Relaxed structures: Nb2V3Al

In Nb2V3Al, one V atom in 12 was replaced by Mo, Hf or W. All runs used one cell of 24 atoms, in which the atoms and the lattice relaxed.

Nb2V3Al (R-3m), relaxed in HSE06:
{"group": "R-3m", "cell": {"a": 4.867, "c": 13.144}, "sites": [["Al", "3a", 0, 0, 0], ["Nb", "6c", 0, 0, 0.3747], ["V", "9d", 0, 0.5, 0.5]]}

Mo substituting for V in Nb2V3Al (R-3m), 1 in 12, relaxed in r2SCAN:
{"group": "C2/m", "cell": {"a": 10.457, "b": 9.845, "c": 7.164, "beta": 94.75}, "sites": [["Al", "4h", 0, 0.2499, 0.5], ["Al", "4i", 0.2473, 0.5, 0.9989], ["Mo", "2a", 0, 0, 0], ["Nb", "4i", 0.1244, 0.5, 0.6246], ["Nb", "4i", 0.1255, 0, 0.6234], ["Nb", "8j", 0.1258, 0.25, 0.8739], ["V", "2b", 0, 0.5, 0], ["V", "4f", 0.25, 0.25, 0.5], ["V", "8j", 0.1242, 0.3751, 0.2494], ["V", "8j", 0.1264, 0.1271, 0.2508]]}

Mo substituting for V in Nb2V3Al (R-3m), 1 in 12, relaxed in PBEsol:
{"group": "C2/m", "cell": {"a": 10.384, "b": 9.769, "c": 7.112, "beta": 94.74}, "sites": [["Al", "4h", 0, 0.25, 0.5], ["Al", "4i", 0.2473, 0.5, 0.9984], ["Mo", "2a", 0, 0, 0], ["Nb", "4i", 0.1245, 0.5, 0.6244], ["Nb", "4i", 0.1253, 0, 0.6238], ["Nb", "8j", 0.1254, 0.2499, 0.8743], ["V", "2b", 0, 0.5, 0], ["V", "4f", 0.25, 0.25, 0.5], ["V", "8j", 0.1245, 0.3755, 0.2497], ["V", "8j", 0.1271, 0.1272, 0.2518]]}

Mo substituting for V in Nb2V3Al (R-3m), 1 in 12, relaxed in HSE06:
{"group": "C2/m", "cell": {"a": 10.427, "b": 9.772, "c": 7.136, "beta": 95.01}, "sites": [["Al", "4h", 0, 0.25, 0.5], ["Al", "4i", 0.2472, 0.5, 0.9985], ["Mo", "2a", 0, 0, 0], ["Nb", "4i", 0.1241, 0.5, 0.6243], ["Nb", "4i", 0.1257, 0, 0.6235], ["Nb", "8j", 0.1256, 0.2496, 0.8736], ["V", "2b", 0, 0.5, 0], ["V", "4f", 0.25, 0.25, 0.5], ["V", "8j", 0.1235, 0.3748, 0.2482], ["V", "8j", 0.127, 0.1278, 0.2513]]}

Hf substituting for V in Nb2V3Al (R-3m), 1 in 12, relaxed in r2SCAN:
{"group": "C2/m", "cell": {"a": 10.587, "b": 9.837, "c": 7.206, "beta": 94.35}, "sites": [["Al", "4h", 0, 0.2487, 0.5], ["Al", "4i", 0.2431, 0.5, 0.9944], ["Hf", "2a", 0, 0, 0], ["Nb", "4i", 0.1204, 0.5, 0.6204], ["Nb", "4i", 0.1274, 0, 0.627], ["Nb", "8j", 0.1268, 0.2509, 0.8709], ["V", "2b", 0, 0.5, 0], ["V", "4f", 0.25, 0.25, 0.5], ["V", "8j", 0.1191, 0.3738, 0.2421], ["V", "8j", 0.1403, 0.1255, 0.2702]]}

Hf substituting for V in Nb2V3Al (R-3m), 1 in 12, relaxed in PBEsol:
{"group": "C2/m", "cell": {"a": 10.516, "b": 9.749, "c": 7.151, "beta": 94.38}, "sites": [["Al", "4h", 0, 0.2491, 0.5], ["Al", "4i", 0.2433, 0.5, 0.9945], ["Hf", "2a", 0, 0, 0], ["Nb", "4i", 0.1212, 0.5, 0.6218], ["Nb", "4i", 0.1271, 0, 0.6255], ["Nb", "8j", 0.1262, 0.251, 0.8711], ["V", "2b", 0, 0.5, 0], ["V", "4f", 0.25, 0.25, 0.5], ["V", "8j", 0.1206, 0.3751, 0.2447], ["V", "8j", 0.1388, 0.127, 0.2671]]}

Hf substituting for V in Nb2V3Al (R-3m), 1 in 12, relaxed in HSE06:
{"group": "C2/m", "cell": {"a": 10.56, "b": 9.789, "c": 7.182, "beta": 94.53}, "sites": [["Al", "4h", 0, 0.2479, 0.5], ["Al", "4i", 0.2424, 0.5, 0.9936], ["Hf", "2a", 0, 0, 0], ["Nb", "4i", 0.1195, 0.5, 0.6176], ["Nb", "4i", 0.1287, 0, 0.6289], ["Nb", "8j", 0.1278, 0.2506, 0.8699], ["V", "2b", 0, 0.5, 0], ["V", "4f", 0.25, 0.25, 0.5], ["V", "8j", 0.1162, 0.373, 0.2381], ["V", "8j", 0.1438, 0.1245, 0.2758]]}

W substituting for V in Nb2V3Al (R-3m), 1 in 12, relaxed in r2SCAN:
{"group": "C2/m", "cell": {"a": 10.469, "b": 9.828, "c": 7.175, "beta": 94.5}, "sites": [["Al", "4h", 0, 0.2503, 0.5], ["Al", "4i", 0.247, 0.5, 0.9971], ["Nb", "4i", 0.1235, 0.5, 0.6244], ["Nb", "4i", 0.1247, 0, 0.6261], ["Nb", "8j", 0.1248, 0.2488, 0.8746], ["V", "2b", 0, 0.5, 0], ["V", "4f", 0.25, 0.25, 0.5], ["V", "8j", 0.1241, 0.3758, 0.2492], ["V", "8j", 0.1293, 0.127, 0.2551], ["W", "2a", 0, 0, 0]]}

W substituting for V in Nb2V3Al (R-3m), 1 in 12, relaxed in PBEsol:
{"group": "C2/m", "cell": {"a": 10.398, "b": 9.752, "c": 7.122, "beta": 94.46}, "sites": [["Al", "4h", 0, 0.2503, 0.5], ["Al", "4i", 0.2467, 0.5, 0.9967], ["Nb", "4i", 0.1238, 0.5, 0.624], ["Nb", "4i", 0.1248, 0, 0.6262], ["Nb", "8j", 0.1246, 0.2489, 0.8747], ["V", "2b", 0, 0.5, 0], ["V", "4f", 0.25, 0.25, 0.5], ["V", "8j", 0.1242, 0.3761, 0.2493], ["V", "8j", 0.1296, 0.1273, 0.2555], ["W", "2a", 0, 0, 0]]}

W substituting for V in Nb2V3Al (R-3m), 1 in 12, relaxed in HSE06:
{"group": "C2/m", "cell": {"a": 10.443, "b": 9.75, "c": 7.151, "beta": 94.76}, "sites": [["Al", "4h", 0, 0.2507, 0.5], ["Al", "4i", 0.2468, 0.5, 0.9964], ["Nb", "4i", 0.123, 0.5, 0.6242], ["Nb", "4i", 0.1244, 0, 0.6266], ["Nb", "8j", 0.1241, 0.2484, 0.8749], ["V", "2b", 0, 0.5, 0], ["V", "4f", 0.25, 0.25, 0.5], ["V", "8j", 0.1236, 0.3766, 0.2486], ["V", "8j", 0.1309, 0.128, 0.257], ["W", "2a", 0, 0, 0]]}
